Relaxed structures: InGaAsSb

In InGaAsSb, every As atom was replaced by N or P. Each began in the structure of InGaAsSb, and the atoms and the lattice relaxed within its symmetry.

InGaNSb (Pmm2), unstable to distortion according to a learned potential, relaxed in PBE (VASP):
{"group": "Pmm2", "cell": {"a": 3.3, "b": 4.299, "c": 6.145}, "sites": [["Ga", "1a", 0, 0, 0.9312], ["In", "1d", 0.5, 0.5, 0.6158], ["N", "1c", 0.5, 0, 0.755], ["Sb", "1b", 0, 0.5, 0.198]]}

InGaPSb (Pmm2), held on the lattice of InGaAsSb, relaxed in PBE (VASP):
{"group": "Pmm2", "cell": {"a": 4.362, "b": 4.399, "c": 6.226}, "sites": [["Ga", "1a", 0, 0, 0.9769], ["In", "1d", 0.5, 0.5, 0.5264], ["P", "1c", 0.5, 0, 0.766], ["Sb", "1b", 0, 0.5, 0.2308]]}
